Relaxed structures: YAgSe2

Films of YAgSe2 with (11-20) faces were cut to different thicknesses. Each has the bulk's composition, and bare surfaces. The in-plane lattice was held at the bulk's, and all atoms relaxed.

The (11-20) surface of YAgSe2 (P-3m1), 4.0 Å film, relaxed in HSE06:
8
Lattice="6.7457 0 0 0 7.056 0 0 0 15.0097" pbc="T T F"
Se 5.023 1.764 6.223
Se 1.722 5.292 6.223
Ag 0 0 7.505
Y 3.373 0 7.505
Ag 0 3.528 7.505
Y 3.373 3.528 7.505
Se 1.722 1.764 8.787
Se 5.023 5.292 8.787

The (11-20) surface of YAgSe2 (P-3m1), 4.0 Å film, relaxed in PBEsol:
8
Lattice="6.5486 0 0 0 6.9618 0 0 0 15.0097" pbc="T T F"
Se 4.926 1.74 6.208
Se 1.623 5.221 6.208
Ag 0 0 7.505
Y 3.274 0 7.505
Ag 0 3.481 7.505
Y 3.274 3.481 7.505
Se 1.623 1.74 8.802
Se 4.926 5.221 8.802

The (11-20) surface of YAgSe2 (P-3m1), 4.0 Å film, relaxed in r2SCAN:
8
Lattice="6.703 0 0 0 7.0597 0 0 0 15.0097" pbc="T T F"
Se 5.007 1.765 6.217
Se 1.696 5.295 6.217
Ag 0 0 7.505
Y 3.352 0 7.505
Ag 0 3.53 7.505
Y 3.352 3.53 7.505
Se 1.696 1.765 8.792
Se 5.007 5.295 8.792

The (11-20) surface of YAgSe2 (P-3m1), 8.0 Å film, relaxed in HSE06:
16
Lattice="6.7457 0 0 0 7.056 0 0 0 19.0291" pbc="T T F"
Se 4.922 1.437 6.2
Se 1.823 5.619 6.2
Y 3.373 3.528 6.925
Ag 0 3.528 7.116
Ag 0 0 7.311
Y 3.373 0 8.171
Se 1.753 2.241 8.681
Se 4.993 4.815 8.681
Se 4.993 1.287 10.348
Se 1.753 5.769 10.348
Y 3.373 3.528 10.858
Ag 0 3.528 11.718
Ag 0 0 11.913
Y 3.373 0 12.104
Se 1.823 2.091 12.829
Se 4.922 4.965 12.829

The (11-20) surface of YAgSe2 (P-3m1), 8.0 Å film, relaxed in PBEsol:
16
Lattice="6.5486 0 0 0 6.9618 0 0 0 19.0291" pbc="T T F"
Se 4.903 1.407 6.306
Se 1.646 5.555 6.306
Y 3.274 3.481 6.945
Ag 0 3.481 7.04
Ag 0 0 7.8
Y 3.274 0 8.195
Se 1.646 2.223 8.713
Se 4.903 4.739 8.713
Se 4.903 1.258 10.316
Se 1.646 5.704 10.316
Y 3.274 3.481 10.834
Ag 0 3.481 11.229
Ag 0 0 11.99
Y 3.274 0 12.084
Se 1.646 2.074 12.723
Se 4.903 4.888 12.723

The (11-20) surface of YAgSe2 (P-3m1), 8.0 Å film, relaxed in r2SCAN:
16
Lattice="6.703 0 0 0 7.0597 0 0 0 19.0291" pbc="T T F"
Se 4.95 1.428 6.245
Se 1.753 5.632 6.245
Y 3.352 3.53 6.899
Ag 0 3.53 7.066
Ag 0 0 7.582
Y 3.352 0 8.177
Se 1.727 2.251 8.676
Se 4.976 4.809 8.676
Se 4.976 1.279 10.353
Se 1.727 5.781 10.353
Y 3.352 3.53 10.852
Ag 0 3.53 11.447
Ag 0 0 11.963
Y 3.352 0 12.13
Se 1.753 2.102 12.784
Se 4.95 4.958 12.784

The (11-20) surface of YAgSe2 (P-3m1), 12.1 Å film, relaxed in HSE06:
24
Lattice="6.7457 0 0 0 7.056 0 0 0 23.0486" pbc="T T F"
Se 4.928 1.417 6.19
Se 1.818 5.639 6.19
Y 3.373 3.528 6.822
Ag 0 3.528 6.918
Ag 0 0 7.37
Y 3.373 0 8.252
Se 1.725 2.266 8.588
Se 5.021 4.79 8.588
Se 4.976 1.201 10.389
Se 1.769 5.855 10.389
Y 3.373 3.528 10.682
Ag 0 3.528 10.966
Ag 0 0 12.083
Y 3.373 0 12.366
Se 1.769 2.327 12.66
Se 4.976 4.729 12.66
Se 5.021 1.262 14.46
Se 1.725 5.794 14.46
Y 3.373 3.528 14.797
Ag 0 3.528 15.679
Ag 0 0 16.13
Y 3.373 0 16.226
Se 1.818 2.111 16.859
Se 4.928 4.945 16.859

The (11-20) surface of YAgSe2 (P-3m1), 12.1 Å film, relaxed in PBEsol:
24
Lattice="6.5486 0 0 0 6.9618 0 0 0 23.0486" pbc="T T F"
Se 4.906 1.379 6.346
Se 1.642 5.583 6.346
Ag 0 3.481 6.909
Y 3.274 3.481 6.864
Ag 0 0 7.91
Y 3.274 0 8.319
Se 1.634 2.249 8.65
Se 4.915 4.713 8.65
Se 4.916 1.172 10.414
Se 1.632 5.79 10.414
Y 3.274 3.481 10.696
Ag 0 3.481 10.786
Ag 0 0 12.263
Y 3.274 0 12.352
Se 1.632 2.309 12.635
Se 4.916 4.653 12.635
Se 4.915 1.232 14.398
Se 1.634 5.73 14.398
Y 3.274 3.481 14.73
Ag 0 3.481 15.139
Ag 0 0 16.14
Y 3.274 0 16.184
Se 1.642 2.102 16.702
Se 4.906 4.86 16.702

The (11-20) surface of YAgSe2 (P-3m1), 12.1 Å film, relaxed in r2SCAN:
24
Lattice="6.703 0 0 0 7.0597 0 0 0 23.0486" pbc="T T F"
Se 4.957 1.408 6.247
Se 1.746 5.652 6.247
Y 3.352 3.53 6.797
Ag 0 3.53 6.89
Ag 0 0 7.658
Y 3.352 0 8.263
Se 1.707 2.276 8.59
Se 4.996 4.784 8.59
Se 4.976 1.194 10.4
Se 1.727 5.865 10.4
Y 3.352 3.53 10.676
Ag 0 3.53 10.861
Ag 0 0 12.187
Y 3.352 0 12.372
Se 1.727 2.336 12.648
Se 4.976 4.724 12.648
Se 4.996 1.254 14.459
Se 1.707 5.806 14.459
Y 3.352 3.53 14.785
Ag 0 3.53 15.39
Ag 0 0 16.159
Y 3.352 0 16.252
Se 1.746 2.122 16.802
Se 4.957 4.938 16.802

The (11-20) surface of YAgSe2 (P-3m1), 16.1 Å film, relaxed in HSE06:
32
Lattice="6.7457 0 0 0 7.056 0 0 0 27.068" pbc="T T F"
Se 4.931 1.413 6.168
Se 1.815 5.643 6.168
Ag 0 3.528 6.838
Y 3.373 3.528 6.773
Ag 0 0 7.369
Y 3.373 0 8.263
Se 1.72 2.271 8.541
Se 5.026 4.785 8.541
Se 4.964 1.19 10.388
Se 1.782 5.866 10.388
Y 3.373 3.528 10.625
Ag 0 3.528 10.722
Ag 0 0 12.14
Y 3.373 0 12.428
Se 1.723 2.342 12.581
Se 5.022 4.714 12.581
Se 5.022 1.186 14.487
Se 1.723 5.87 14.487
Y 3.373 3.528 14.64
Ag 0 3.528 14.928
Ag 0 0 16.346
Y 3.373 0 16.443
Se 1.782 2.338 16.68
Se 4.964 4.718 16.68
Se 5.026 1.257 18.527
Se 1.72 5.799 18.527
Y 3.373 3.528 18.805
Ag 0 3.528 19.699
Ag 0 0 20.23
Y 3.373 0 20.295
Se 1.815 2.115 20.9
Se 4.931 4.941 20.9

The (11-20) surface of YAgSe2 (P-3m1), 16.1 Å film, relaxed in PBEsol:
32
Lattice="6.5486 0 0 0 6.9618 0 0 0 27.068" pbc="T T F"
Se 4.907 1.374 6.353
Se 1.642 5.587 6.353
Y 3.274 3.481 6.843
Ag 0 3.481 6.876
Ag 0 0 7.921
Y 3.274 0 8.352
Se 1.632 2.251 8.631
Se 4.917 4.711 8.631
Se 4.902 1.161 10.444
Se 1.647 5.801 10.444
Ag 0 3.481 10.663
Y 3.274 3.481 10.667
Ag 0 0 12.311
Y 3.274 0 12.447
Se 1.609 2.314 12.592
Se 4.94 4.648 12.592
Se 4.94 1.167 14.476
Se 1.609 5.795 14.476
Y 3.274 3.481 14.621
Ag 0 3.481 14.757
Ag 0 0 16.405
Y 3.274 0 16.401
Se 1.647 2.32 16.624
Se 4.902 4.642 16.624
Se 4.917 1.23 18.437
Se 1.632 5.731 18.437
Y 3.274 3.481 18.716
Ag 0 3.481 19.147
Ag 0 0 20.192
Y 3.274 0 20.224
Se 1.642 2.106 20.715
Se 4.907 4.855 20.715

The (11-20) surface of YAgSe2 (P-3m1), 16.1 Å film, relaxed in r2SCAN:
32
Lattice="6.703 0 0 0 7.0597 0 0 0 27.068" pbc="T T F"
Se 4.959 1.404 6.225
Se 1.744 5.655 6.225
Y 3.352 3.53 6.748
Ag 0 3.53 6.821
Ag 0 0 7.643
Y 3.352 0 8.269
Se 1.705 2.279 8.543
Se 4.998 4.78 8.543
Se 4.963 1.184 10.398
Se 1.74 5.875 10.398
Y 3.352 3.53 10.619
Ag 0 3.53 10.668
Ag 0 0 12.225
Y 3.352 0 12.433
Se 1.694 2.346 12.576
Se 5.009 4.714 12.576
Se 5.009 1.184 14.492
Se 1.694 5.876 14.492
Y 3.352 3.53 14.635
Ag 0 3.53 14.843
Ag 0 0 16.4
Y 3.352 0 16.449
Se 1.74 2.345 16.67
Se 4.963 4.714 16.67
Se 4.998 1.251 18.525
Se 1.705 5.809 18.525
Y 3.352 3.53 18.799
Ag 0 3.53 19.425
Ag 0 0 20.246
Y 3.352 0 20.32
Se 1.744 2.126 20.843
Se 4.959 4.934 20.843
